Cubic ScWF6 from first principles

The starting structure is a calculated one from the Alexandria database (agm005789364).

Our DFT code relaxed the cell in r2SCAN, with our DFT code's soft PAW datasets, plane waves to 500 eV, Gaussian smearing of 0.1 eV. A copy was also relaxed with the hybrid HSE06 (our DFT code), PBEsol (our DFT code) and r2SCAN+SOC (our DFT code).

Computing times, on virtual CPUs of a shared AMD EPYC server
Method | k-points | One run
r2SCAN (our DFT code) | 9×9×9 | 32 s on 1 CPU
r2SCAN (VASP) | 9×9×9 | not given
PBEsol (our DFT code) | 9×9×9 | 16 s on 1 CPU
OFR2 (VASP) | 9×9×9 | not given
r2SCAN+SOC (our DFT code) | 9×9×9 | 91 s on 2 CPUs
HSE06 (our DFT code) | 7×7×7 | 73 s on 6 CPUs
One run is the wall time to compute the 8-atom cell from scratch, at fixed geometry with those k-points, plus any analysis of its bands, orbitals and charges, which differs between methods.

HSE06 tends to make a metal's bands too wide and its moments too large, so a GGA is often nearer to measurement. The density of states is a broadened average over interpolated bands, and can be 20% or more from the value at the Fermi level itself. A review of the runs doubts the highest phonon at Γ from HSE06 (our DFT code), as the result may have an error that comes from the set-up or the analysis.

Property | r2SCAN | HSE06 | PBEsol | r2SCAN+SOC
Formation energy (eV/atom) | −3.007 | −2.828 | −2.786 | −3.035
Volume per atom (Å³) | 16.57 | 16.55 | 16.40 | 16.64
Bulk modulus (GPa) | n/a | n/a | 104 | n/a
Density of states at E_F (states/eV per atom) | 1.44 | 1.30 | 1.34 | 0.98
Shear modulus (GPa) | n/a | n/a | 31 | n/a
Highest phonon at Γ (cm⁻¹) | 591 | 504 | 590 | n/a

It has no band gap in r2SCAN, and the states at the Fermi level are mainly W d. It has none in HSE06 either. The machine-learned potential SevenNet-0 disagrees on the volume per atom, giving 18.03 Å³.

At 0 K, r2SCAN finds no imaginary vibration at the zone centre, though HSE06 finds it unstable, with imaginary vibration at the zone centre (down to 1504i cm⁻¹).

Cubic, Fm-3m (No. 225), with a = 8.093 Å
F 24e (0, 0, 0.251)
Sc 4a (0, 0, 0)
W 4b (0, 0, 1/2)